Relaxed structures: VZn7

One point defect at a time was put into VZn7: Zn-on-V antisite; Zn vacancy (next to 12 Zn); Zn vacancy (next to 2 V and 10 Zn). The perfect cell has 32 atoms. Its lattice was held, and the atoms relaxed.

VZn7 (Fm-3m), relaxed in r2SCAN:
{"group": "Fm-3m", "cell": {"a": 7.64}, "sites": [["V", "4a", 0, 0, 0], ["Zn", "4b", 0, 0, 0.5], ["Zn", "24d", 0, 0.25, 0.25]]}

VZn7 (Fm-3m), relaxed in r2SCAN+D3(BJ)-ATM:
{"group": "Fm-3m", "cell": {"a": 7.606}, "sites": [["V", "4a", 0, 0, 0], ["Zn", "4b", 0, 0, 0.5], ["Zn", "24d", 0, 0.25, 0.25]]}

A neutral Zn-on-V antisite in VZn7 (Fm-3m), 32-atom cell, spin-polarized, relaxed in r2SCAN:
{"group": "Pm-3m", "cell": {"a": 7.64}, "sites": [["V", "3c", 0, 0.5, 0.5], ["Zn", "1a", 0, 0, 0], ["Zn", "1b", 0.5, 0.5, 0.5], ["Zn", "3d", 0, 0, 0.5], ["Zn", "12i", 0, 0.2519, 0.2519], ["Zn", "12j", 0.2483, 0.2483, 0.5]]}

A neutral Zn-on-V antisite in VZn7 (Fm-3m), 32-atom cell, spin-polarized, relaxed in PBEsol:
{"group": "Pm-3m", "cell": {"a": 7.605}, "sites": [["V", "3c", 0, 0.5, 0.5], ["Zn", "1a", 0, 0, 0], ["Zn", "1b", 0.5, 0.5, 0.5], ["Zn", "3d", 0, 0, 0.5], ["Zn", "12i", 0, 0.254, 0.254], ["Zn", "12j", 0.2483, 0.2483, 0.5]]}

A neutral Zn-on-V antisite in VZn7 (Fm-3m), 32-atom cell, spin-polarized, relaxed in r2SCAN+D3(BJ)-ATM:
{"group": "Pm-3m", "cell": {"a": 7.606}, "sites": [["V", "3c", 0, 0.5, 0.5], ["Zn", "1a", 0, 0, 0], ["Zn", "1b", 0.5, 0.5, 0.5], ["Zn", "3d", 0, 0, 0.5], ["Zn", "12i", 0, 0.2518, 0.2518], ["Zn", "12j", 0.2483, 0.2483, 0.5]]}

A neutral Zn vacancy (next to 12 Zn) in VZn7 (Fm-3m), 32-atom cell, spin-polarized, relaxed in r2SCAN:
{"group": "Pm-3m", "cell": {"a": 7.64}, "sites": [["V", "1a", 0, 0, 0], ["V", "3c", 0, 0.5, 0.5], ["Zn", "3d", 0, 0, 0.5], ["Zn", "12i", 0, 0.2516, 0.2516], ["Zn", "12j", 0.2555, 0.2555, 0.5]]}

A neutral Zn vacancy (next to 12 Zn) in VZn7 (Fm-3m), 32-atom cell, spin-polarized, relaxed in PBEsol:
{"group": "Pm-3m", "cell": {"a": 7.605}, "sites": [["V", "1a", 0, 0, 0], ["V", "3c", 0, 0.5, 0.5], ["Zn", "3d", 0, 0, 0.5], ["Zn", "12i", 0, 0.2511, 0.2511], ["Zn", "12j", 0.2561, 0.2561, 0.5]]}

A neutral Zn vacancy (next to 12 Zn) in VZn7 (Fm-3m), 32-atom cell, spin-polarized, relaxed in r2SCAN+D3(BJ)-ATM:
{"group": "Pm-3m", "cell": {"a": 7.606}, "sites": [["V", "1a", 0, 0, 0], ["V", "3c", 0, 0.5, 0.5], ["Zn", "3d", 0, 0, 0.5], ["Zn", "12i", 0, 0.2514, 0.2514], ["Zn", "12j", 0.2556, 0.2556, 0.5]]}

A neutral Zn vacancy (next to 2 V and 10 Zn) in VZn7 (Fm-3m), 32-atom cell, spin-polarized, relaxed in r2SCAN:
{"group": "Pm-3m", "cell": {"a": 7.64}, "sites": [["V", "1a", 0, 0, 0], ["V", "3c", 0, 0.5, 0.5], ["Zn", "3d", 0, 0, 0.5], ["Zn", "12i", 0, 0.2516, 0.2516], ["Zn", "12j", 0.2555, 0.2555, 0.5]]}

A neutral Zn vacancy (next to 2 V and 10 Zn) in VZn7 (Fm-3m), 32-atom cell, spin-polarized, relaxed in PBEsol:
{"group": "Pm-3m", "cell": {"a": 7.605}, "sites": [["V", "1a", 0, 0, 0], ["V", "3c", 0, 0.5, 0.5], ["Zn", "3d", 0, 0, 0.5], ["Zn", "12i", 0, 0.2511, 0.2511], ["Zn", "12j", 0.2561, 0.2561, 0.5]]}

A neutral Zn vacancy (next to 2 V and 10 Zn) in VZn7 (Fm-3m), 32-atom cell, spin-polarized, relaxed in r2SCAN+D3(BJ)-ATM:
{"group": "Pm-3m", "cell": {"a": 7.606}, "sites": [["V", "1a", 0, 0, 0], ["V", "3c", 0, 0.5, 0.5], ["Zn", "3d", 0, 0, 0.5], ["Zn", "12i", 0, 0.2514, 0.2514], ["Zn", "12j", 0.2556, 0.2556, 0.5]]}
